Ti3WO8 (P2)

This crystal was modelled from SnO2 (Pbcn) by replacing Sn by W, then replacing 75% of the W by Ti in an ordered pattern.

How was it computed?
We optimised the atoms and lattice with plane-wave r2SCAN in VASP, keeping the symmetry. For comparison we relaxed it with PBEsol (VASP) and the machine-learned potential CHGNet 0.3.0.

Computing times, on virtual CPUs of a shared AMD EPYC server
Method | k-points | One run
r2SCAN (VASP) | 7×6×7 | 5.7 min on 16 CPUs
PBEsol (VASP) | 7×6×7 | 5 min on 8 CPUs
OFR2 (VASP) | 7×6×7 | 4.4 min on 8 CPUs
HSE06 (VASP) | 4×3×4 | 54 min on 16 CPUs
CHGNet 0.3.0 | n/a | under 1 s on 1 CPU
One run is the wall time to compute the 12-atom cell from scratch, at fixed geometry with those k-points, plus any analysis of its bands, orbitals and charges, which differs between methods.

r2SCAN tends to overstate a metal's moments. r2SCAN often misses the gap of magnetic compounds like this one. The density of states is a broadened average over interpolated bands, and can be 20% or more from the value at the Fermi level itself. The spins were started parallel, and another order may lie lower.

Where are the atoms?
The crystal is monoclinic (P2). Its primitive cell in extended XYZ format, in Å:
12
Lattice="4.5837 0 -0.0217 0 5.5621 0 -0.0227 0 4.988" pbc="T T T"
O 1.048 0.685 0.407
O 3.509 4.894 4.527
O 1.222 2.123 2.892
O 3.335 3.48 2.063
O 3.328 2.123 4.568
O 1.238 3.48 0.409
O 3.524 0.685 2.065
O 1.041 4.894 2.933
Ti -0.017 0.876 3.741
Ti -0.006 4.67 1.247
Ti 2.286 1.831 1.236
W 2.275 3.63 3.73

What does the calculation predict?
Property | Method and value
Formation energy (eV/atom) | r2SCAN gives −2.994, PBEsol gives −2.814
Spin moment per atom (μB) | r2SCAN gives 0.17, PBEsol gives 0.15
Volume per atom (Å³) | r2SCAN gives 10.60, PBEsol gives 10.50, CHGNet 0.3.0 gives 10.98
Density of states within 0.4 eV of E_F (states/eV per atom) | r2SCAN gives 0.41, PBEsol gives 0.57

It has no band gap in r2SCAN, and the states at the Fermi level are mainly Ti d and W d.

What is known of its stability?
At 0 K, CHGNet 0.3.0 finds it unstable against strain. Its r2SCAN energy of mixing from WO2 and TiO2 in the Pbcn structure is +43 meV/atom.